Relaxed structures: SrZrO3

Biaxial strain was applied to SrZrO3 in the (001) plane. Positive strain is tensile. The atoms and the rest of the lattice relaxed, so that the only stress is the imposed one.

SrZrO3 (Pnma), relaxed in r2SCAN+D3(BJ)-ATM+SOC:
{"group": "Pnma", "cell": {"a": 5.827, "b": 8.192, "c": 5.782}, "sites": [["O", "4c", 0.0188, 0.75, 0.0751], ["O", "8d", 0.2142, 0.5396, 0.714], ["Sr", "4c", 0.0308, 0.25, 0.4933], ["Zr", "4a", 0, 0, 0]]}

SrZrO3 (Pnma), -1% biaxial strain in the (001) plane, relaxed in r2SCAN:
{"group": "Pnma", "cell": {"a": 5.781, "b": 8.127, "c": 5.84}, "sites": [["O", "4c", 0.0177, 0.75, 0.0783], ["O", "8d", 0.217, 0.5409, 0.7177], ["Sr", "4c", 0.0274, 0.25, 0.4943], ["Zr", "4a", 0, 0, 0]]}

SrZrO3 (Pnma), -1% biaxial strain in the (001) plane, relaxed in PBEsol:
{"group": "Pnma", "cell": {"a": 5.757, "b": 8.08, "c": 5.805}, "sites": [["O", "4c", 0.0196, 0.75, 0.0818], ["O", "8d", 0.2161, 0.5429, 0.7169], ["Sr", "4c", 0.0297, 0.25, 0.4933], ["Zr", "4a", 0, 0, 0]]}

SrZrO3 (Pnma), -1% biaxial strain in the (001) plane, relaxed in r2SCAN+D3(BJ)-ATM+SOC:
{"group": "Pnma", "cell": {"a": 5.768, "b": 8.11, "c": 5.828}, "sites": [["O", "4c", 0.0178, 0.75, 0.079], ["O", "8d", 0.2166, 0.5413, 0.7173], ["Sr", "4c", 0.0277, 0.25, 0.4943], ["Zr", "4a", 0, 0, 0]]}

SrZrO3 (Pnma), +1% biaxial strain in the (001) plane, relaxed in r2SCAN:
{"group": "Pnma", "cell": {"a": 5.898, "b": 8.291, "c": 5.748}, "sites": [["O", "4c", 0.0193, 0.75, 0.0709], ["O", "8d", 0.213, 0.5379, 0.7119], ["Sr", "4c", 0.0335, 0.25, 0.492], ["Zr", "4a", 0, 0, 0]]}

SrZrO3 (Pnma), +1% biaxial strain in the (001) plane, relaxed in PBEsol:
{"group": "Pnma", "cell": {"a": 5.873, "b": 8.243, "c": 5.711}, "sites": [["O", "4c", 0.0212, 0.75, 0.0742], ["O", "8d", 0.212, 0.5399, 0.7108], ["Sr", "4c", 0.0362, 0.25, 0.4912], ["Zr", "4a", 0, 0, 0]]}

SrZrO3 (Pnma), +1% biaxial strain in the (001) plane, relaxed in r2SCAN+D3(BJ)-ATM+SOC:
{"group": "Pnma", "cell": {"a": 5.885, "b": 8.273, "c": 5.735}, "sites": [["O", "4c", 0.0195, 0.75, 0.0715], ["O", "8d", 0.2125, 0.5382, 0.7113], ["Sr", "4c", 0.0338, 0.25, 0.492], ["Zr", "4a", 0, 0, 0]]}

SrZrO3 (Pnma), +2% biaxial strain in the (001) plane, relaxed in r2SCAN:
{"group": "Pnma", "cell": {"a": 5.956, "b": 8.373, "c": 5.702}, "sites": [["O", "4c", 0.0199, 0.75, 0.0677], ["O", "8d", 0.2119, 0.5368, 0.7098], ["Sr", "4c", 0.0367, 0.25, 0.4906], ["Zr", "4a", 0, 0, 0]]}

SrZrO3 (Pnma), +2% biaxial strain in the (001) plane, relaxed in PBEsol:
{"group": "Pnma", "cell": {"a": 5.931, "b": 8.325, "c": 5.664}, "sites": [["O", "4c", 0.0217, 0.75, 0.0711], ["O", "8d", 0.2109, 0.5388, 0.7087], ["Sr", "4c", 0.0394, 0.25, 0.4898], ["Zr", "4a", 0, 0, 0]]}

SrZrO3 (Pnma), +2% biaxial strain in the (001) plane, relaxed in r2SCAN+D3(BJ)-ATM+SOC:
{"group": "Pnma", "cell": {"a": 5.943, "b": 8.355, "c": 5.688}, "sites": [["O", "4c", 0.02, 0.75, 0.0682], ["O", "8d", 0.2112, 0.537, 0.7091], ["Sr", "4c", 0.0369, 0.25, 0.4905], ["Zr", "4a", 0, 0, 0]]}

SrZrO3 (Pnma), +2% biaxial strain in the (001) plane, other dimensions held, relaxed in r2SCAN:
{"group": "Pnma", "cell": {"a": 5.956, "b": 8.373, "c": 5.794}, "sites": [["O", "4c", 0.0188, 0.75, 0.0684], ["O", "8d", 0.2153, 0.5367, 0.7143], ["Sr", "4c", 0.0328, 0.25, 0.4919], ["Zr", "4a", 0, 0, 0]]}

SrZrO3 (Pnma), +2% biaxial strain in the (001) plane, other dimensions held, relaxed in PBEsol:
{"group": "Pnma", "cell": {"a": 5.931, "b": 8.325, "c": 5.758}, "sites": [["O", "4c", 0.0207, 0.75, 0.0717], ["O", "8d", 0.2143, 0.5387, 0.7133], ["Sr", "4c", 0.0354, 0.25, 0.4911], ["Zr", "4a", 0, 0, 0]]}

SrZrO3 (Pnma), +2% biaxial strain in the (001) plane, other dimensions held, relaxed in r2SCAN+D3(BJ)-ATM+SOC:
{"group": "Pnma", "cell": {"a": 5.943, "b": 8.355, "c": 5.782}, "sites": [["O", "4c", 0.019, 0.75, 0.0689], ["O", "8d", 0.2146, 0.5369, 0.7136], ["Sr", "4c", 0.0329, 0.25, 0.4919], ["Zr", "4a", 0, 0, 0]]}
